Relaxed structures: Na4BaN2

Hydrostatic pressure was applied to Na4BaN2. The atoms and the lattice relaxed at each pressure.

Na4BaN2 (I41/amd), at 2 GPa, relaxed in PBE (Quantum ESPRESSO):
{"group": "I4_1/amd", "origin": 2, "cell": {"a": 4.5, "c": 29.269}, "sites": [["Ba", "4a", 0, 0.25, 0.875], ["N", "8e", 0, 0.25, 0.0656], ["Na", "8e", 0, 0.25, 0.3136], ["Na", "8e", 0, 0.25, 0.7711]]}

Na4BaN2 (I41/amd), at 4 GPa, relaxed in PBE (Quantum ESPRESSO):
{"group": "I4_1/amd", "origin": 2, "cell": {"a": 4.44, "c": 28.716}, "sites": [["Ba", "4b", 0, 0.25, 0.375], ["N", "8e", 0, 0.25, 0.1844], ["Na", "8e", 0, 0.25, 0.271], ["Na", "8e", 0, 0.25, 0.8138]]}

Na4BaN2 (I41/amd), at 6 GPa, relaxed in PBE (Quantum ESPRESSO):
{"group": "I4_1/amd", "origin": 2, "cell": {"a": 4.389, "c": 28.263}, "sites": [["Ba", "4a", 0, 0.25, 0.875], ["N", "8e", 0, 0.25, 0.0656], ["Na", "8e", 0, 0.25, 0.3139], ["Na", "8e", 0, 0.25, 0.771]]}
